Relaxed structures: Pd7Au2

One point defect at a time was put into Pd7Au2: Au-on-Pd antisite (next to 2 Au and 10 Pd); Au vacancy; Pd-on-Au antisite. The perfect cell has 27 atoms. Its lattice was held, and the atoms relaxed.

Pd7Au2 (P-31m), relaxed in r2SCAN:
{"group": "P-31m", "cell": {"a": 4.841, "c": 6.871}, "sites": [["Au", "2c", "1/3", "2/3", 0], ["Pd", "1a", 0, 0, 0], ["Pd", "6k", 0, 0.332, 0.3366]]}

Pd7Au2 (P-31m), relaxed in r2SCAN+SOC:
{"group": "P-31m", "cell": {"a": 4.839, "c": 6.86}, "sites": [["Au", "2c", "1/3", "2/3", 0], ["Pd", "1a", 0, 0, 0], ["Pd", "6k", 0, 0.3323, 0.3363]]}

A neutral Au-on-Pd antisite (next to 2 Au and 10 Pd) in Pd7Au2 (P-31m), 27-atom cell, relaxed in r2SCAN:
27
Lattice="0 8.3847 0 7.2613 -4.1923 0 -4.8409 0 -6.8712" pbc="T T T"
Au 0.002 -2.795 -6.869
Au 0.002 2.795 -6.869
Pd -2.419 4.192 -6.869
Pd 4.038 -1.381 -4.561
Pd 1.606 0 -4.56
Pd -0.796 1.397 -4.558
Pd 4.038 1.381 -4.561
Pd 1.605 2.793 -4.557
Pd -0.814 4.192 -4.554
Au 4.026 4.192 -4.553
Pd 1.605 5.591 -4.557
Pd -0.796 6.987 -4.558
Pd 3.22 -2.793 -2.302
Pd 0.802 -1.391 -2.316
Pd -1.598 0 -2.299
Pd 3.234 0 -2.318
Pd 0.802 1.391 -2.316
Pd -1.616 2.802 -2.311
Pd 3.22 2.793 -2.302
Pd 0.811 4.192 -2.311
Pd -1.616 5.583 -2.311
Au 2.425 -1.403 -0.015
Pd -0.002 0 -0.008
Pd 4.842 0 -0.002
Au 2.425 1.403 -0.015
Au 0.001 2.796 -0.001
Au 0.001 5.589 -0.001

A neutral Au-on-Pd antisite (next to 2 Au and 10 Pd) in Pd7Au2 (P-31m), 27-atom cell, relaxed in PBEsol:
27
Lattice="0 8.3144 0 7.2004 -4.1572 0 -4.8003 0 -6.8046" pbc="T T T"
Au 0.002 -2.772 -6.803
Au 0.002 2.772 -6.803
Pd -2.399 4.157 -6.803
Pd 4.004 -1.369 -4.516
Pd 1.593 0 -4.516
Pd -0.788 1.386 -4.515
Pd 4.004 1.369 -4.516
Pd 1.591 2.77 -4.514
Pd -0.808 4.157 -4.512
Au 3.992 4.157 -4.512
Pd 1.591 5.544 -4.514
Pd -0.788 6.929 -4.515
Pd 3.192 -2.77 -2.279
Pd 0.795 -1.379 -2.292
Pd -1.585 0 -2.278
Pd 3.207 0 -2.294
Pd 0.795 1.379 -2.292
Pd -1.603 2.778 -2.289
Pd 3.192 2.77 -2.279
Pd 0.805 4.157 -2.288
Pd -1.603 5.536 -2.289
Au 2.404 -1.391 -0.014
Pd -0.003 0 -0.008
Pd 4.802 0 -0.001
Au 2.404 1.391 -0.014
Au 0 2.772 -0.001
Au 0 5.542 -0.001

A neutral Au vacancy in Pd7Au2 (P-31m), 27-atom cell, relaxed in r2SCAN:
{"group": "R32", "cell": {"a": 8.385, "c": 20.614}, "sites": [["Au", "6c", 0, 0, 0.1666], ["Au", "9e", 0, 0.321, 0.5], ["Pd", "9e", 0, 0.6685, 0.5], ["Pd", "18f", 0.1074, 0.8883, 0.3891], ["Pd", "18f", 0.1096, 0.5553, 0.7214], ["Pd", "18f", 0.1102, 0.5544, 0.3881]]}

A neutral Au vacancy in Pd7Au2 (P-31m), 27-atom cell, relaxed in PBEsol:
{"group": "R32", "cell": {"a": 8.314, "c": 20.414}, "sites": [["Au", "6c", 0, 0, 0.1666], ["Au", "9e", 0, 0.3217, 0.5], ["Pd", "9e", 0, 0.6687, 0.5], ["Pd", "18f", 0.1076, 0.8883, 0.3891], ["Pd", "18f", 0.1095, 0.5553, 0.7214], ["Pd", "18f", 0.1102, 0.5545, 0.3881]]}

A neutral Pd-on-Au antisite in Pd7Au2 (P-31m), 27-atom cell, relaxed in r2SCAN:
{"group": "R32", "cell": {"a": 8.385, "c": 20.614}, "sites": [["Au", "6c", 0, 0, 0.3335], ["Au", "9d", 0, 0.3309, 0], ["Pd", "3a", 0, 0, 0], ["Pd", "9d", 0, 0.6676, 0], ["Pd", "18f", 0.1099, 0.8884, 0.8882], ["Pd", "18f", 0.1104, 0.5558, 0.2211], ["Pd", "18f", 0.1107, 0.5557, 0.8879]]}

A neutral Pd-on-Au antisite in Pd7Au2 (P-31m), 27-atom cell, relaxed in PBEsol:
{"group": "R32", "cell": {"a": 8.314, "c": 20.414}, "sites": [["Au", "6c", 0, 0, 0.1666], ["Au", "9e", 0, 0.3311, 0.5], ["Pd", "3b", 0, 0, 0.5], ["Pd", "9e", 0, 0.6676, 0.5], ["Pd", "18f", 0.11, 0.8884, 0.3882], ["Pd", "18f", 0.1104, 0.5559, 0.7212], ["Pd", "18f", 0.1107, 0.5558, 0.3879]]}

A neutral Pd-on-Au antisite in Pd7Au2 (P-31m), 27-atom cell, relaxed in r2SCAN+SOC:
{"group": "R32", "cell": {"a": 8.382, "c": 20.58}, "sites": [["Au", "6c", 0, 0, 0.1665], ["Au", "9e", 0, 0.331, 0.5], ["Pd", "3b", 0, 0, 0.5], ["Pd", "9e", 0, 0.6674, 0.5], ["Pd", "18f", 0.1101, 0.8885, 0.3882], ["Pd", "18f", 0.1104, 0.5557, 0.7212], ["Pd", "18f", 0.1108, 0.5556, 0.388]]}
